Computed properties of Ga2PBr (R3m)

This crystal was derived from Ga2PCl (R3m; itself made from GaS by substitution) by replacing Cl by Br.

rev-vdW-DF2: plane-wave DFT (VASP), gave the structure
PBE0@PBE: hybrid DFT (GPAW), at the rev-vdW-DF2 geometry
rSCAN: meta-GGA DFT (GPAW), at the rev-vdW-DF2 geometry

Computing times, on virtual CPUs of a shared server
Method | k-points | One run
rev-vdW-DF2 (VASP) | 8×8×8 | not given
rSCAN (GPAW) | 8×8×8 | 7.7 min on 2 CPUs
PBE0@PBE (GPAW) | 5×5×5 | 4.1 min on 2 CPUs
One run is the wall time to compute the 4-atom cell from scratch, at fixed geometry with those k-points, plus any analysis of its bands, orbitals and charges, which differs between methods.

A machine-learned potential finds that this structure, once disturbed, distorts and gains at least 79 meV per atom. The PBE0@PBE k-mesh misses a band edge, which was reached by a step of 0.38 eV along the rev-vdW-DF2 bands. The formation energy's elemental references include the Br2 molecule and orthorhombic P.

Property | Method and value
Band gap (eV) | rev-vdW-DF2 gives 1.26, PBE0@PBE gives 2.53, rSCAN gives 1.47
Formation energy (eV/atom) | rev-vdW-DF2 gives −0.339
Volume per atom (Å³) | rev-vdW-DF2 gives 26.59

In rev-vdW-DF2 the gap is indirect; the valence edge is mainly Br p, Ga s and P p; the conduction edge is mainly Ga p and Ga s.

data_Ga2PBr
_symmetry_space_group_name_H-M 'R3m'
_symmetry_Int_Tables_number 160
_cell_length_a 3.904
_cell_length_b 3.904
_cell_length_c 24.169
_cell_angle_alpha 90
_cell_angle_beta 90
_cell_angle_gamma 120
loop_
_atom_site_label
_atom_site_fract_x
_atom_site_fract_y
_atom_site_fract_z
P1 0 0 0.2439
Br1 0 0 0.7767
Ga1 0 0 0.0452
Ga2 0 0 0.9342